Computed properties of Pt2Pd3Ge2Sn3 (P3m1)

Pt2Pd3Ge2Sn3 was derived from Pt2Ni3Ge2Si3 (P3m1; itself made from Pt2Si3 by substitution) by replacing Ni by Pd, then replacing Si by Sn.

How was it computed?
We optimised the atoms and lattice with plane-wave r2SCAN in VASP, keeping the symmetry. For comparison we relaxed it with PBEsol (GPAW) and the machine-learned potential PET-OMat-S.

Computing times, on virtual CPUs of a shared Intel Xeon server
Method | k-points | One run
r2SCAN (VASP) | 10×10×2 | not given
r2SCAN (GPAW) | 10×10×2 | 16 min on 8 CPUs
PBEsol (GPAW) | 10×10×2 | 2.1 min on 8 CPUs
MS2 (VASP) | 10×10×2 | not given
PET-OMat-S | n/a | under 1 s on 1 CPU
One run is the wall time to compute the 10-atom cell from scratch, at fixed geometry with those k-points, plus any analysis of its bands, orbitals and charges, which differs between methods.

A machine-learned potential finds that this structure, once disturbed, distorts and gains at least 109 meV per atom. The density of states is a broadened average over interpolated bands, and can be 20% or more from the value at the Fermi level itself.

Where are the atoms?
The crystal is trigonal (P3m1). Its primitive cell in extended XYZ format, in Å:
10
Lattice="4.091 0 0 -2.0455 3.5429 0 0 0 13.8921" pbc="T T T"
Sn 2.045 1.181 0.832
Sn 2.045 1.181 6.199
Sn 0 0 10.122
Pd 0 2.362 7.665
Pd 0 2.362 13.009
Pd 0 0 3.307
Ge 2.045 1.181 11.892
Ge 0 2.362 2.47
Pt 0 2.362 4.921
Pt 2.045 1.181 9.044

What does the calculation predict?
Method | Formation energy (eV/atom) | Volume per atom (Å³) | Bulk modulus (GPa) | Density of states at E_F (states/eV per atom)
r2SCAN | −0.182 | 20.13 | n/a | 0.47
PBEsol | −0.210 | 19.72 | n/a | 0.48
PET-OMat-S | −0.214 | 20.80 | 81 | n/a

It has no band gap in r2SCAN.

What is known of its stability?
At 0 K, PET-OMat-S finds it unstable, with imaginary vibration in a supercell of 40 atoms (down to 27i cm⁻¹).